Relaxed structures: BN

The crystal structure of BN was changed from zinc blende to P-6m2, Fmm2 or NiAs type. The composition was held, and the atoms and the lattice relaxed within each structure's symmetry.

BN (F-43m), relaxed in PBE+rVV10L (VASP):
{"group": "F-43m", "cell": {"a": 3.621}, "sites": [["B", "4a", 0, 0, 0], ["N", "4d", 0.25, 0.25, 0.75]]}

BN (P-6m2), relaxed in PBE+rVV10L (VASP):
{"group": "P-6m2", "cell": {"a": 2.512, "c": 6.768}, "sites": [["B", "1a", 0, 0, 0], ["B", "1d", "1/3", "2/3", 0.5], ["N", "1c", "1/3", "2/3", 0], ["N", "1f", "2/3", "1/3", 0.5]]}

BN (Fmm2), relaxed in PBE+rVV10L (VASP):
{"group": "Fmm2", "cell": {"a": 2.513, "b": 6.851, "c": 4.348}, "sites": [["B", "4a", 0, 0, 0.9999], ["N", "4a", 0, 0, 0.3334]]}

BN (P63/mmc), unstable to distortion according to a learned potential, relaxed in PBE+rVV10L (VASP):
{"group": "P6_3/mmc", "cell": {"a": 2.496, "c": 4.018}, "sites": [["B", "2a", 0, 0, 0], ["N", "2c", "1/3", "2/3", 0.25]]}
